Magnetic moments of Ba2CrSi3 (Pnma)

The starting structure is that of BaSi2 (Pnma), with the Si on one of its sites replaced by Cr.

VASP relaxed the atoms and the lattice in PBE, with PBE PAW potentials (Si, Cr_pv, Ba_sv_GW), a 520 eV cutoff, Gaussian smearing of 0.1 eV and 3×5×2 k-points along the computed cell's own vectors. The spins are collinear and spin–orbit coupling is left out, so no moment has an orbital part. An atom's moment is the part within a sphere round it, so the atoms' moments needn't add up to the cell's. In a test, such moments on V to Ni lay typically 0.2 to 0.4 μB from measured ordered moments. In a test, a search of spin orders like the one below ended with antiparallel spins for three in four known antiferromagnets, and with parallel ones for seven in eight ferromagnets.

Computing times, on virtual CPUs of a shared Intel Xeon server
Method | k-points | Work | Runs | Total CPU time
PBE (VASP) | 3×5×2 | 1 cell of 24 atoms, relaxed | 8 | 9.8 h
A total includes any relaxation, mostly from another method's geometry, and further runs for band edges, spin states, other properties or references, whose cells and meshes can differ.

The atoms moved far, or the cell changed much in shape, as it relaxed. So its bonds may not be those of the starting structure. The PBE formation energy is against the pure elements, each relaxed by the same method, and has no fitted corrections. In a test on known compounds, such values lay typically 0.05 eV per atom from measured enthalpies, and over 0.18 in one case of ten. It doesn't show whether the crystal is stable against other compounds.

The crystal is orthorhombic (Pnma). Its 24-atom cell in POSCAR format:
Ba2CrSi3
1.0
8.7078 0 0
0 5.8415 0
0 0 12.6139
Si Cr Ba
12 4 8
Direct
0.8874 0.5425 0.1347
0.1126 0.0425 0.8653
0.3874 0.9575 0.3653
0.6126 0.4575 0.6347
0.1126 0.4575 0.8653
0.8874 0.9575 0.1347
0.6126 0.0425 0.6347
0.3874 0.5425 0.3653
0.184 0.75 0.4593
0.816 0.25 0.5407
0.684 0.75 0.0407
0.316 0.25 0.9593
0.4558 0.75 0.5381
0.5442 0.25 0.4619
0.9558 0.75 0.9619
0.0442 0.25 0.0381
0.7444 0.25 0.8751
0.2556 0.75 0.1249
0.2444 0.25 0.6249
0.7556 0.75 0.3751
0.0608 0.25 0.3322
0.9392 0.75 0.6678
0.5608 0.25 0.1678
0.4392 0.75 0.8322

Spin moments in μB, in the same order of atoms:
PBE: 0.00 0.00 0.00 0.00 0.00 0.00 0.00 0.00 −0.06 0.06 0.06 −0.06 3.06 −3.06 −3.06 3.06 0.01 −0.01 −0.01 0.01 0.01 −0.01 −0.01 0.01

Net spin moment of the 24-atom cell: PBE gives 0.00 μB
Formation energy: PBE gives −0.236 eV/atom
Volume: PBE gives 26.73 Å³ per atom

In PBE the state given has antiparallel spins that cancel, and no gap or one of under 0.1 eV. Its spins started with sizes of 3 μB on Cr. The crystal was first relaxed from a start with parallel spins, and two other patterns of signs were then tried at that geometry. The lower lay 106 meV per atom of Cr below the first state, so it was relaxed in its turn and is the one given. The first had parallel spins, with a net moment of 14.16 μB for this cell. An order that wasn't tried may lie lower. The relaxation kept the symmetry of the atoms and their starting spins. Any distortions of under 0.02 Å were then averaged out.